Relaxed structures: Cr2Fe

The crystal structure of Cr2Fe was changed from Fmmm to P-3m1 or Cmcm. The composition was held, and the atoms and the lattice relaxed within each structure's symmetry.

Cr2Fe (P-3m1), spin-polarized, relaxed in PBEsol (Quantum ESPRESSO):
{"group": "P-3m1", "cell": {"a": 4.002, "c": 2.381}, "sites": [["Cr", "2d", "1/3", "2/3", 0.3467], ["Fe", "1a", 0, 0, 0]]}

Cr2Fe (P-3m1), spin-polarized, relaxed in r2SCAN (VASP):
{"group": "P-3m1", "cell": {"a": 4.049, "c": 2.387}, "sites": [["Cr", "2d", "1/3", "2/3", 0.3508], ["Fe", "1a", 0, 0, 0]]}

Cr2Fe (Cmcm), spin-polarized, relaxed in r2SCAN (VASP):
{"group": "Cmcm", "cell": {"a": 4.064, "b": 11.69, "c": 2.861}, "sites": [["Cr", "4c", 0, 0.0857, 0.75], ["Cr", "4c", 0, 0.2443, 0.25], ["Fe", "4c", 0, 0.4165, 0.75]]}
